Crystal record: La2PdPtGa2N2 (P-4m2)

This crystal was derived from LaPtGaN (P4/nmm) by making a 1 + 1 superlattice of Pt and Pd (100) planes (on the ordered crystal's own axes).

How was it computed?
We optimised the atoms and lattice with plane-wave r2SCAN in VASP, keeping the symmetry. We then ran the hybrid HSE06 (VASP) on the result. For comparison we relaxed it with PBEsol (VASP) and the machine-learned potential PET-OMat-S.

Computing times, on virtual CPUs of a shared Intel Xeon server
Method | k-points | One run
r2SCAN (VASP) | 9×9×4 | not given
PBEsol (VASP) | 9×9×4 | not given
SCAN (GPAW) | 9×9×4 | 1.9 h on 2 CPUs
HSE06 (VASP) | 8×8×4 | not given
PET-OMat-S | n/a | under 1 s on 1 CPU
PBEsol+DMFT (w2dynamics) | 10×10×4 | not given
One run is the wall time to compute the 8-atom cell from scratch, at fixed geometry with those k-points, plus any analysis of its bands, orbitals and charges, which differs between methods. HSE06 (VASP) takes its exact exchange from every second k-point along each axis. DMFT's k-points and times are for primitive cells, which can have fewer atoms, and one run covers its bands and all the iterations of its loop.

HSE06 tends to make a metal's bands too wide and its moments too large, so a GGA is often nearer to measurement. The density of states is a broadened average over interpolated bands, and can be 20% or more from the value at the Fermi level itself. The k-mesh alone can make changes of about 3% in the density of states, so its trend here is hardly resolved.

What does the calculation predict?
Method | Formation energy (eV/atom) | Volume per atom (Å³) | Bulk modulus (GPa) | Density of states within 0.4 eV of E_F (states/eV per atom)
r2SCAN | −1.144 | 17.62 | n/a | 0.31
HSE06 | n/a | n/a | n/a | 0.25
PBEsol | −1.043 | 17.18 | n/a | 0.33
PET-OMat-S | −1.003 | 17.91 | 113 | n/a

It has no band gap in r2SCAN. It has none in HSE06 either. Dynamical mean-field theory (PBEsol+DMFT in w2dynamics; U = 5.2 eV and J = 0.7 eV on Pd d; a static U of 6 eV on N p; no 4f states) describes the paramagnet at 600 K. Such results depend on U and J, and some true Mott insulators stay metals. The paramagnet is a Fermi liquid. It has a mass enhancement of 1.0 and no large unscreened d moment.

What is known of its stability?
At 0 K, PET-OMat-S finds no imaginary vibration in a supercell of 32 atoms.

Where are the atoms?
data_La2PdPtGa2N2
_symmetry_space_group_name_H-M 'P-4m2'
_symmetry_Int_Tables_number 115
_cell_length_a 3.953
_cell_length_b 3.953
_cell_length_c 9.019
_cell_angle_alpha 90
_cell_angle_beta 90
_cell_angle_gamma 90
loop_
_atom_site_label
_atom_site_fract_x
_atom_site_fract_y
_atom_site_fract_z
N1 0.5 0 0.3826
Ga1 0.5 0 0.167
La1 0 0.5 0.3571
Pd1 0 0 0
Pt1 0.5 0.5 0